Relaxed structures: HgSe

In HgSe, every Hg atom was replaced by Mg, Zn, Cd or Pb. Each began in the structure of HgSe, and the atoms and the lattice relaxed within its symmetry.

HgSe (I-43m), unstable to distortion according to a learned potential, relaxed in r2SCAN (VASP):
{"group": "I-43m", "cell": {"a": 8.462}, "sites": [["Hg", "8c", 0.1672, 0.1672, 0.8328], ["Se", "8c", 0.159, 0.159, 0.159]]}

HgSe (I-43m), unstable to distortion according to a learned potential, relaxed in PBEsol (GPAW):
{"group": "I-43m", "cell": {"a": 8.404}, "sites": [["Hg", "8c", 0.1669, 0.1669, 0.8331], ["Se", "8c", 0.1585, 0.1585, 0.1585]]}

HgSe (I-43m), unstable to distortion according to a learned potential, relaxed in LDA (VASP):
{"group": "I-43m", "cell": {"a": 8.323}, "sites": [["Hg", "8c", 0.167, 0.167, 0.833], ["Se", "8c", 0.1583, 0.1583, 0.1583]]}

HgSe (I-43m), unstable to distortion according to a learned potential, relaxed in r2SCAN+rVV10 (VASP):
{"group": "I-43m", "cell": {"a": 8.426}, "sites": [["Hg", "8c", 0.1675, 0.1675, 0.8325], ["Se", "8c", 0.1589, 0.1589, 0.1589]]}

MgSe (I-43m), relaxed in r2SCAN (VASP):
{"group": "I-43m", "cell": {"a": 8.071}, "sites": [["Mg", "8c", 0.1519, 0.1519, 0.8481], ["Se", "8c", 0.1689, 0.1689, 0.1689]]}

MgSe (I-43m), relaxed in PBEsol (GPAW):
{"group": "I-43m", "cell": {"a": 8.081}, "sites": [["Mg", "8c", 0.152, 0.152, 0.848], ["Se", "8c", 0.1685, 0.1685, 0.1685]]}

MgSe (I-43m), relaxed in LDA (VASP):
{"group": "I-43m", "cell": {"a": 8.003}, "sites": [["Mg", "8c", 0.1522, 0.1522, 0.8478], ["Se", "8c", 0.1685, 0.1685, 0.1685]]}

ZnSe (I-43m), relaxed in r2SCAN (VASP):
{"group": "I-43m", "cell": {"a": 7.737}, "sites": [["Se", "8c", 0.1678, 0.1678, 0.1678], ["Zn", "8c", 0.1551, 0.1551, 0.8449]]}

ZnSe (I-43m), relaxed in PBEsol (GPAW):
{"group": "I-43m", "cell": {"a": 7.707}, "sites": [["Se", "8c", 0.1672, 0.1672, 0.1672], ["Zn", "8c", 0.1551, 0.1551, 0.8449]]}

ZnSe (I-43m), relaxed in LDA (VASP):
{"group": "I-43m", "cell": {"a": 7.63}, "sites": [["Se", "8c", 0.1671, 0.1671, 0.1671], ["Zn", "8c", 0.1555, 0.1555, 0.8445]]}

CdSe (I-43m), relaxed in r2SCAN (VASP):
{"group": "I-43m", "cell": {"a": 8.389}, "sites": [["Cd", "8c", 0.1582, 0.1582, 0.8418], ["Se", "8c", 0.1648, 0.1648, 0.1648]]}

CdSe (I-43m), relaxed in PBEsol (GPAW):
{"group": "I-43m", "cell": {"a": 8.308}, "sites": [["Cd", "8c", 0.159, 0.159, 0.841], ["Se", "8c", 0.1637, 0.1637, 0.1637]]}

CdSe (I-43m), relaxed in LDA (VASP):
{"group": "I-43m", "cell": {"a": 8.242}, "sites": [["Cd", "8c", 0.1592, 0.1592, 0.8408], ["Se", "8c", 0.1636, 0.1636, 0.1636]]}

PbSe (I-43m), unstable to distortion according to a learned potential, relaxed in r2SCAN (VASP):
{"group": "I-43m", "cell": {"a": 9.775}, "sites": [["Pb", "8c", 0.142, 0.142, 0.858], ["Se", "8c", 0.1507, 0.1507, 0.1507]]}

PbSe (I-43m), unstable to distortion according to a learned potential, relaxed in PBEsol (GPAW):
{"group": "I-43m", "cell": {"a": 9.496}, "sites": [["Pb", "8c", 0.1442, 0.1442, 0.8558], ["Se", "8c", 0.1563, 0.1563, 0.1563]]}

PbSe (I-43m), unstable to distortion according to a learned potential, relaxed in LDA (VASP):
{"group": "I-43m", "cell": {"a": 9.304}, "sites": [["Pb", "8c", 0.1462, 0.1462, 0.8538], ["Se", "8c", 0.1602, 0.1602, 0.1602]]}

PbSe (I-43m), unstable to distortion according to a learned potential, relaxed in r2SCAN+rVV10 (VASP):
{"group": "I-43m", "cell": {"a": 9.568}, "sites": [["Pb", "8c", 0.1448, 0.1448, 0.8552], ["Se", "8c", 0.155, 0.155, 0.155]]}

CdSe (I-43m), held on the lattice of HgSe, relaxed in r2SCAN (VASP):
{"group": "I-43m", "cell": {"a": 8.463}, "sites": [["Cd", "8c", 0.1581, 0.1581, 0.8419], ["Se", "8c", 0.1645, 0.1645, 0.1645]]}

CdSe (I-43m), held on the lattice of HgSe, relaxed in PBEsol (GPAW):
{"group": "I-43m", "cell": {"a": 8.404}, "sites": [["Cd", "8c", 0.1587, 0.1587, 0.8413], ["Se", "8c", 0.1634, 0.1634, 0.1634]]}

CdSe (I-43m), held on the lattice of HgSe, relaxed in LDA (VASP):
{"group": "I-43m", "cell": {"a": 8.322}, "sites": [["Cd", "8c", 0.159, 0.159, 0.841], ["Se", "8c", 0.1634, 0.1634, 0.1634]]}
